Relaxed structures: KAlSiO4

Biaxial strain was applied to KAlSiO4 in the (0001) plane. Positive strain is tensile. The atoms and the rest of the lattice relaxed, so that the only stress is the imposed one.

KAlSiO4 (P63), relaxed in PBEsol (VASP):
{"group": "P6_3", "cell": {"a": 5.158, "c": 8.807}, "sites": [["Al", "2b", "1/3", "2/3", 0.0494], ["K", "2a", 0, 0, 0.2431], ["O", "2b", "1/3", "2/3", 0.247], ["O", "6c", 0.0146, 0.3882, 0.4898], ["Si", "2b", "1/3", "2/3", 0.4317]]}

KAlSiO4 (P63), relaxed in PBE (SIESTA):
{"group": "P6_3", "cell": {"a": 5.209, "c": 8.888}, "sites": [["Al", "2b", "1/3", "2/3", 0.0485], ["K", "2a", 0, 0, 0.2437], ["O", "2b", "1/3", "2/3", 0.2471], ["O", "6c", 0.0151, 0.3877, 0.4898], ["Si", "2b", "1/3", "2/3", 0.4319]]}

KAlSiO4 (P63), -2% biaxial strain in the (0001) plane, relaxed in PBEsol (VASP):
{"group": "P6_3", "cell": {"a": 5.055, "c": 8.866}, "sites": [["Al", "2b", "1/3", "2/3", 0.0507], ["K", "2a", 0, 0, 0.2428], ["O", "2b", "1/3", "2/3", 0.2473], ["O", "6c", 0.0145, 0.3766, 0.4896], ["Si", "2b", "1/3", "2/3", 0.4311]]}

KAlSiO4 (P63), -2% biaxial strain in the (0001) plane, relaxed in PBE (SIESTA):
{"group": "P6_3", "cell": {"a": 5.105, "c": 8.946}, "sites": [["Al", "2b", "1/3", "2/3", 0.0498], ["K", "2a", 0, 0, 0.2433], ["O", "2b", "1/3", "2/3", 0.2474], ["O", "6c", 0.0151, 0.3763, 0.4896], ["Si", "2b", "1/3", "2/3", 0.4313]]}

KAlSiO4 (P63), -1% biaxial strain in the (0001) plane, relaxed in PBEsol (VASP):
{"group": "P6_3", "cell": {"a": 5.107, "c": 8.835}, "sites": [["Al", "2b", "1/3", "2/3", 0.05], ["K", "2a", 0, 0, 0.2429], ["O", "2b", "1/3", "2/3", 0.2472], ["O", "6c", 0.0146, 0.3823, 0.4897], ["Si", "2b", "1/3", "2/3", 0.4314]]}

KAlSiO4 (P63), -1% biaxial strain in the (0001) plane, relaxed in PBE (SIESTA):
{"group": "P6_3", "cell": {"a": 5.157, "c": 8.916}, "sites": [["Al", "2b", "1/3", "2/3", 0.0491], ["K", "2a", 0, 0, 0.2434], ["O", "2b", "1/3", "2/3", 0.2472], ["O", "6c", 0.0151, 0.3819, 0.4897], ["Si", "2b", "1/3", "2/3", 0.4316]]}

KAlSiO4 (P63), +1% biaxial strain in the (0001) plane, relaxed in PBEsol (VASP):
{"group": "P6_3", "cell": {"a": 5.21, "c": 8.78}, "sites": [["Al", "2b", "1/3", "2/3", 0.0487], ["K", "2a", 0, 0, 0.2433], ["O", "2b", "1/3", "2/3", 0.2469], ["O", "6c", 0.0146, 0.3942, 0.4899], ["Si", "2b", "1/3", "2/3", 0.432]]}

KAlSiO4 (P63), +1% biaxial strain in the (0001) plane, relaxed in PBE (SIESTA):
{"group": "P6_3", "cell": {"a": 5.261, "c": 8.862}, "sites": [["Al", "2b", "1/3", "2/3", 0.0479], ["K", "2a", 0, 0, 0.2438], ["O", "2b", "1/3", "2/3", 0.2469], ["O", "6c", 0.0151, 0.3938, 0.4899], ["Si", "2b", "1/3", "2/3", 0.4322]]}

KAlSiO4 (P63), +2% biaxial strain in the (0001) plane, relaxed in PBEsol (VASP):
{"group": "P6_3", "cell": {"a": 5.261, "c": 8.757}, "sites": [["Al", "2b", "1/3", "2/3", 0.0482], ["K", "2a", 0, 0, 0.2434], ["O", "2b", "1/3", "2/3", 0.2468], ["O", "6c", 0.0146, 0.4006, 0.49], ["Si", "2b", "1/3", "2/3", 0.4323]]}

KAlSiO4 (P63), +2% biaxial strain in the (0001) plane, relaxed in PBE (SIESTA):
{"group": "P6_3", "cell": {"a": 5.314, "c": 8.839}, "sites": [["Al", "2b", "1/3", "2/3", 0.0474], ["K", "2a", 0, 0, 0.2441], ["O", "2b", "1/3", "2/3", 0.2468], ["O", "6c", 0.0151, 0.4003, 0.49], ["Si", "2b", "1/3", "2/3", 0.4324]]}

KAlSiO4 (P63), +2% biaxial strain in the (0001) plane, other dimensions held, relaxed in PBEsol (VASP):
{"group": "P6_3", "cell": {"a": 5.261, "c": 8.807}, "sites": [["Al", "2b", "1/3", "2/3", 0.0488], ["K", "2a", 0, 0, 0.2443], ["O", "2b", "1/3", "2/3", 0.2469], ["O", "6c", 0.0144, 0.4016, 0.4896], ["Si", "2b", "1/3", "2/3", 0.4318]]}

KAlSiO4 (P63), +2% biaxial strain in the (0001) plane, other dimensions held, relaxed in PBE (SIESTA):
{"group": "P6_3", "cell": {"a": 5.314, "c": 8.889}, "sites": [["Al", "2b", "1/3", "2/3", 0.048], ["K", "2a", 0, 0, 0.245], ["O", "2b", "1/3", "2/3", 0.2469], ["O", "6c", 0.0149, 0.4012, 0.4896], ["Si", "2b", "1/3", "2/3", 0.4319]]}
